Relaxed structures: WRhPtNi

In WRhPtNi, one Pt atom in 8 was replaced by Cu or Zn. All runs used one cell of 32 atoms, in which the atoms and the lattice relaxed.

WRhPtNi (I-4m2), relaxed in r2SCAN+rVV10:
{"group": "I-4m2", "cell": {"a": 3.799, "c": 7.523}, "sites": [["Ni", "2b", 0, 0, 0.5], ["Pt", "2c", 0, 0.5, 0.25], ["Rh", "2d", 0, 0.5, 0.75], ["W", "2a", 0, 0, 0]]}

Cu substituting for Pt in WRhPtNi (I-4m2), 1 in 8, relaxed in r2SCAN:
{"group": "I-4m2", "cell": {"a": 7.58, "c": 15.141}, "sites": [["Cu", "2c", 0, 0.5, 0.25], ["Ni", "8i", 0, 0.2506, 0.8752], ["Ni", "8i", 0, 0.2586, 0.3739], ["Pt", "2d", 0, 0.5, 0.75], ["Pt", "4e", 0, 0, 0.2512], ["Pt", "8g", 0.2495, 0.2495, 0.5], ["Rh", "2a", 0, 0, 0], ["Rh", "2b", 0, 0, 0.5], ["Rh", "4f", 0, 0.5, 0.5004], ["Rh", "8h", 0.2459, 0.2541, 0.25], ["W", "8i", 0, 0.2496, 0.625], ["W", "8i", 0, 0.2499, 0.1255]]}

Cu substituting for Pt in WRhPtNi (I-4m2), 1 in 8, relaxed in PBEsol:
{"group": "I-4m2", "cell": {"a": 7.544, "c": 15.109}, "sites": [["Cu", "2a", 0, 0, 0], ["Ni", "8i", 0, 0.2429, 0.1241], ["Ni", "8i", 0, 0.2494, 0.6252], ["Pt", "2b", 0, 0, 0.5], ["Pt", "4f", 0, 0.5, 0.001], ["Pt", "8h", 0.2495, 0.2505, 0.25], ["Rh", "2c", 0, 0.5, 0.25], ["Rh", "2d", 0, 0.5, 0.75], ["Rh", "4e", 0, 0, 0.2502], ["Rh", "8g", 0.2459, 0.2459, 0], ["W", "8i", 0, 0.25, 0.8754], ["W", "8i", 0, 0.2505, 0.3751]]}

Cu substituting for Pt in WRhPtNi (I-4m2), 1 in 8, relaxed in r2SCAN+rVV10:
{"group": "I-4m2", "cell": {"a": 7.558, "c": 15.094}, "sites": [["Cu", "2c", 0, 0.5, 0.25], ["Ni", "8i", 0, 0.2506, 0.8752], ["Ni", "8i", 0, 0.2583, 0.374], ["Pt", "2d", 0, 0.5, 0.75], ["Pt", "4e", 0, 0, 0.251], ["Pt", "8g", 0.2494, 0.2494, 0.5], ["Rh", "2a", 0, 0, 0], ["Rh", "2b", 0, 0, 0.5], ["Rh", "4f", 0, 0.5, 0.5004], ["Rh", "8h", 0.2458, 0.2542, 0.25], ["W", "8i", 0, 0.2496, 0.6251], ["W", "8i", 0, 0.2501, 0.1254]]}

Zn substituting for Pt in WRhPtNi (I-4m2), 1 in 8, relaxed in r2SCAN:
{"group": "I-4m2", "cell": {"a": 7.58, "c": 15.198}, "sites": [["Ni", "8i", 0, 0.2512, 0.8753], ["Ni", "8i", 0, 0.2588, 0.3746], ["Pt", "2d", 0, 0.5, 0.75], ["Pt", "4e", 0, 0, 0.2514], ["Pt", "8g", 0.2494, 0.2494, 0.5], ["Rh", "2a", 0, 0, 0], ["Rh", "2b", 0, 0, 0.5], ["Rh", "4f", 0, 0.5, 0.5005], ["Rh", "8h", 0.2461, 0.2539, 0.25], ["W", "8i", 0, 0.2455, 0.1242], ["W", "8i", 0, 0.2494, 0.6248], ["Zn", "2c", 0, 0.5, 0.25]]}

Zn substituting for Pt in WRhPtNi (I-4m2), 1 in 8, relaxed in PBEsol:
{"group": "I-4m2", "cell": {"a": 7.544, "c": 15.163}, "sites": [["Ni", "8i", 0, 0.2512, 0.8753], ["Ni", "8i", 0, 0.2572, 0.3747], ["Pt", "2d", 0, 0.5, 0.75], ["Pt", "4e", 0, 0, 0.2512], ["Pt", "8g", 0.2494, 0.2494, 0.5], ["Rh", "2a", 0, 0, 0], ["Rh", "2b", 0, 0, 0.5], ["Rh", "4f", 0, 0.5, 0.5002], ["Rh", "8h", 0.2462, 0.2538, 0.25], ["W", "8i", 0, 0.2458, 0.1242], ["W", "8i", 0, 0.2494, 0.6248], ["Zn", "2c", 0, 0.5, 0.25]]}

Zn substituting for Pt in WRhPtNi (I-4m2), 1 in 8, relaxed in r2SCAN+rVV10:
{"group": "I-4m2", "cell": {"a": 7.556, "c": 15.156}, "sites": [["Ni", "8i", 0, 0.2511, 0.8752], ["Ni", "8i", 0, 0.2584, 0.3746], ["Pt", "2d", 0, 0.5, 0.75], ["Pt", "4e", 0, 0, 0.2513], ["Pt", "8g", 0.2493, 0.2493, 0.5], ["Rh", "2a", 0, 0, 0], ["Rh", "2b", 0, 0, 0.5], ["Rh", "4f", 0, 0.5, 0.5005], ["Rh", "8h", 0.246, 0.254, 0.25], ["W", "8i", 0, 0.2458, 0.1242], ["W", "8i", 0, 0.2493, 0.6249], ["Zn", "2c", 0, 0.5, 0.25]]}
